Pb6Sn2Te3SSe4 (Cm)

Pb6Sn2Te3SSe4 was built from Pb3SnS2Se2 (R-3m; itself made from PbS by substitution) by replacing 75% of the S by Te in an ordered pattern.

How was it computed?
r2SCAN: meta-GGA DFT (VASP), gave the structure
PBEsol: plane-wave DFT (VASP), relaxed for itself

Computing times, on virtual CPUs of a shared Intel Xeon server
Method | k-points | One run
r2SCAN (VASP) | 5×3×5 | not given
r2SCAN (GPAW) | 5×3×5 | 22 min on 8 CPUs
PBEsol (VASP) | 5×3×5 | not given
HSE06 (VASP) | 3×2×3 | not given
G0W0@r2SCAN (VASP) | 3×2×3 | not given
evGW@r2SCAN (VASP) | 2×1×2 | not given
One run is the wall time to compute the 16-atom cell from scratch, at fixed geometry with those k-points, plus any analysis of its bands, orbitals and charges, which differs between methods.

Spin-orbit coupling is left out of the properties listed below, though the crystal holds Pb and Te. The formation energy's elemental references include the S8 molecule.

What does the calculation predict?
Property | Method and value
Band gap (eV) | r2SCAN gives 0.63, PBEsol gives 0.17
Formation energy (eV/atom) | r2SCAN gives −0.539, PBEsol gives −0.444
Volume per atom (Å³) | r2SCAN gives 30.86, PBEsol gives 29.30
Harmonic-mean electron mass (m_e) | r2SCAN gives 0.162

In r2SCAN the gap is direct in this ordered cell. evGW@r2SCAN tends to overestimate gaps. The self-consistent evGW@r2SCAN in the program VASP gives a band gap of 0.56 eV.

What is known of its stability?
At 0 K, the machine-learned potential SevenNet-0 finds a vibration that is very soft or unstable. Its r2SCAN energy of mixing from Pb3SnS2Se2 and Pb3SnTe2Se2 in the R-3m structure is +7 meV/atom.

Where are the atoms?
The crystal is monoclinic (Cm). Its primitive cell in POSCAR format:
Pb6Sn2Te3SSe4
1.0
-4.4228 0 0
0 -7.744 0.0126
2.2114 1.267 14.4162
Te S Se Sn Pb
3 1 4 2 6
Direct
0.9414 0.3257 0.8829
0.4376 0.8207 0.8751
0.5638 0.1967 0.1276
0.0639 0.7113 0.1279
0.1862 0.0726 0.3724
0.6903 0.5765 0.3807
0.8108 0.9518 0.6216
0.3094 0.4455 0.6187
0.0066 0.9651 0.0132
0.5017 0.5004 0.0033
0.3689 0.1179 0.7378
0.8701 0.6119 0.7403
0.6226 0.8533 0.2452
0.1302 0.3712 0.2604
0.2494 0.7412 0.4987
0.7471 0.2384 0.4941